Relaxed structures from a DFT study of ZnO (P63mc) with Sr on 2.78% of the Zn sites (1.2×10²¹ cm⁻³); periodic array of neutral dopants, at the undoped r2SCAN lattice

They can include metastable forms, forms that only their symmetry keeps from distorting, and reference structures, such as a clean host or a free molecule. Many lattices were held, and may come from another functional.

A doped cell (36 O, 1 Sr and 35 Zn atoms), relaxed in r2SCAN on the undoped crystal's lattice:
72
Lattice="9.7064 0 0 4.8532 8.406 0 0 0 10.4233" pbc="T T T"
Zn 9.663 7.46 0.001
Sr 12.953 7.464 0.027
O 3.235 1.869 1.965
O 6.484 1.857 1.981
O 9.692 1.857 1.981
O 4.85 4.688 1.98
O 8.088 4.671 1.957
O 11.326 4.687 1.979
O 6.453 7.467 1.978
O 9.722 7.467 1.983
O 12.942 7.472 2.369
Zn 1.619 0.936 2.59
Zn 4.851 0.937 2.592
Zn 3.234 3.735 2.591
Zn 6.475 3.738 2.585
Zn 9.702 3.739 2.585
Zn 8.087 6.535 2.585
Zn 8.088 0.979 2.729
Zn 4.894 6.515 2.731
Zn 11.286 6.516 2.729
O 1.63 0.942 4.562
O 4.84 0.942 4.563
O 3.234 3.722 4.562
O 6.477 3.739 4.555
O 9.7 3.739 4.554
O 8.088 6.532 4.554
O 8.088 0.962 4.692
O 4.878 6.524 4.693
O 11.299 6.523 4.692
Zn 3.235 1.869 5.229
Zn 6.436 1.887 5.21
Zn 9.74 1.887 5.208
Zn 4.852 4.629 5.208
Zn 11.324 4.63 5.21
Zn 8.088 4.671 5.198
Zn 6.505 7.494 5.209
Zn 9.672 7.493 5.208
Zn 12.941 7.472 5.233
O 3.235 1.868 7.203
O 6.433 1.883 7.169
O 9.744 1.883 7.167
O 4.849 4.627 7.166
O 11.33 4.629 7.169
O 8.089 4.67 7.171
O 6.506 7.498 7.167
O 9.675 7.497 7.167
O 12.944 7.47 7.257
Zn 8.088 0.991 7.729
Zn 4.907 6.507 7.726
Zn 11.273 6.509 7.73
Zn 1.618 0.936 7.832
Zn 4.851 0.934 7.833
Zn 3.236 3.735 7.832
Zn 6.476 3.739 7.818
Zn 9.701 3.738 7.816
Zn 8.09 6.533 7.817
O 8.091 1.216 9.664
O 5.115 6.385 9.66
O 11.078 6.394 9.665
O 1.611 0.929 9.815
O 4.859 0.929 9.816
O 3.237 3.743 9.815
O 6.486 3.736 9.782
O 9.697 3.74 9.781
O 8.095 6.526 9.781
Zn 3.235 1.867 10.415
Zn 6.459 1.91 10.42
Zn 9.72 1.915 10.421
Zn 4.893 4.628 10.421
Zn 11.29 4.632 10.419
Zn 8.09 4.67 10.397
Zn 6.525 7.459 10.418
